Relaxed structures: Ru2Cl3Br3

Biaxial strain was applied to Ru2Cl3Br3 in the (001) plane. Positive strain is tensile. Indices refer to the conventional cell of the ordered crystal (Amm2). On the hexagonal axes of the simpler crystal in which Cl and Br aren't told apart, (001) is of the type {11-20}. The atoms and the rest of the lattice relaxed, so that the only stress is the imposed one.

Ru2Cl3Br3 (Amm2), +0.8% biaxial strain in the (001) plane, relaxed in rVV10:
{"group": "Amm2", "cell": {"a": 5.859, "b": 10.893, "c": 6.226}, "sites": [["Br", "2b", 0.5, 0, 0.3261], ["Br", "4d", 0, 0.1638, 0.1574], ["Cl", "2a", 0, 0, 0.688], ["Cl", "4e", 0.5, 0.1523, 0.8399], ["Ru", "4c", 0.2513, 0, 0.9957]]}

Ru2Cl3Br3 (Amm2), +1.6% biaxial strain in the (001) plane, relaxed in rVV10:
{"group": "Amm2", "cell": {"a": 5.906, "b": 10.98, "c": 6.193}, "sites": [["Br", "2b", 0.5, 0, 0.3264], ["Br", "4d", 0, 0.1623, 0.1572], ["Cl", "2a", 0, 0, 0.6874], ["Cl", "4e", 0.5, 0.151, 0.8403], ["Ru", "4c", 0.2513, 0, 0.9956]]}

Ru2Cl3Br3 (Amm2), +2.4% biaxial strain in the (001) plane, relaxed in rVV10:
{"group": "Amm2", "cell": {"a": 5.952, "b": 11.066, "c": 6.163}, "sites": [["Br", "2b", 0.5, 0, 0.3266], ["Br", "4d", 0, 0.1608, 0.1571], ["Cl", "2a", 0, 0, 0.6869], ["Cl", "4e", 0.5, 0.1496, 0.8406], ["Ru", "4c", 0.2513, 0, 0.9955]]}

Ru2Cl3Br3 (Amm2), +2.4% biaxial strain in the (001) plane, other dimensions held, relaxed in rVV10:
{"group": "Amm2", "cell": {"a": 5.952, "b": 11.066, "c": 6.263}, "sites": [["Br", "2b", 0.5, 0, 0.3223], ["Br", "4d", 0, 0.1607, 0.1554], ["Cl", "2a", 0, 0, 0.6916], ["Cl", "4e", 0.5, 0.1491, 0.842], ["Ru", "4c", 0.2512, 0, 0.9957]]}
